Relaxed structures: In2Al2BAs5

One point defect at a time was put into In2Al2BAs5: As-on-Al antisite (site 2 of 2); In vacancy (site 2 of 2). The perfect cell has 30 atoms. Its lattice was held, and the atoms relaxed.

In2Al2BAs5 (P1), relaxed in PBEsol (VASP):
30
Lattice="-1.5516 3.9655 5.4794 1.5516 7.931 -5.4794 -10.4292 -1.9828 0.0165" pbc="T T T"
Al -5.142 5.949 -4.348
Al -0.99 5.948 -3.283
As -5.418 3.965 -2.98
As -5.418 7.931 -2.98
In -7.923 3.965 -2.257
In -7.923 7.931 -2.257
As -1.177 3.965 -1.818
As -1.177 7.931 -1.818
In -3.689 3.966 -1.025
In -3.689 7.931 -1.025
As -8.41 1.982 -0.648
As -8.41 5.948 -0.648
B 0.02 3.967 -0.103
B 0.02 7.933 -0.103
As -4.318 1.983 0.515
As -4.318 5.948 0.515
As -4.318 9.914 0.515
As -0.402 1.982 0.946
As -0.402 5.947 0.946
As -0.402 9.913 0.946
Al -6.694 1.983 1.131
Al -6.694 5.949 1.131
Al -2.542 1.982 2.196
Al -2.542 5.948 2.196
As -6.97 3.965 2.5
In -9.474 3.965 3.222
As -2.728 3.965 3.661
In -5.241 3.966 4.454
As -9.962 1.982 4.832
B -1.532 3.967 5.376

A neutral As-on-Al antisite (site 2 of 2) in In2Al2BAs5 (P1), 30-atom cell, relaxed in PBEsol (VASP):
30
Lattice="-1.5516 3.9655 5.4794 1.5516 7.931 -5.4794 -10.4292 -1.9828 0.0165" pbc="T T T"
As -5.07 6.042 -4.447
Al -0.829 5.939 -3.199
As -5.361 4.037 -2.983
As -5.427 7.991 -2.875
In -7.876 3.974 -2.259
In -7.982 7.884 -2.285
As -1.141 3.946 -1.804
As -1.135 7.944 -1.824
In -3.642 3.983 -1.014
In -3.624 7.913 -0.978
As -8.398 1.971 -0.65
As -8.4 5.931 -0.632
B -10.398 1.974 -0.078
B 0.027 7.934 -0.099
As -4.347 1.986 0.491
As -4.326 5.938 0.531
As -4.099 9.892 0.612
As -0.426 1.958 0.914
As -0.421 5.952 0.921
As -0.343 9.901 0.938
Al -6.704 2.008 1.14
Al -6.694 5.969 1.14
Al -2.564 1.987 2.169
Al -2.543 5.935 2.197
As -7.049 3.984 2.52
In -9.556 3.942 3.213
As -2.84 3.952 3.629
In -5.318 3.938 4.457
As -10.145 1.942 4.737
B -1.661 3.943 5.322

A neutral In vacancy (site 2 of 2) in In2Al2BAs5 (P1), 30-atom cell, relaxed in PBEsol (VASP):
29
Lattice="-1.5516 3.9655 5.4794 1.5516 7.931 -5.4794 -10.4292 -1.9828 0.0165" pbc="T T T"
Al -5.212 5.975 -4.339
Al -1.052 5.955 -3.253
As -5.938 7.927 -3.036
As -5.395 4.002 -2.908
In -7.916 4.185 -2.229
As -1.163 3.937 -1.786
As -1.255 7.953 -1.775
In -3.927 7.95 -1.221
In -3.68 3.949 -0.938
As -8.339 2.009 -0.731
As -8.458 6.362 -0.723
As -8.388 9.485 -0.724
B -10.322 1.949 -0.085
B 0.007 8.029 -0.08
As -4.352 6.013 0.512
As -4.37 9.913 0.499
As -4.193 1.916 0.611
As -0.327 5.928 0.951
As -0.449 9.954 0.995
As -10.487 -0.037 1.058
Al -6.668 1.888 1.14
Al -6.766 6.016 1.122
Al -2.313 1.951 2.235
Al -2.514 5.96 2.163
As -6.957 3.947 2.44
In -9.442 3.771 3.264
As -2.683 3.966 3.656
In -5.218 3.955 4.409
B -11.899 1.917 5.39
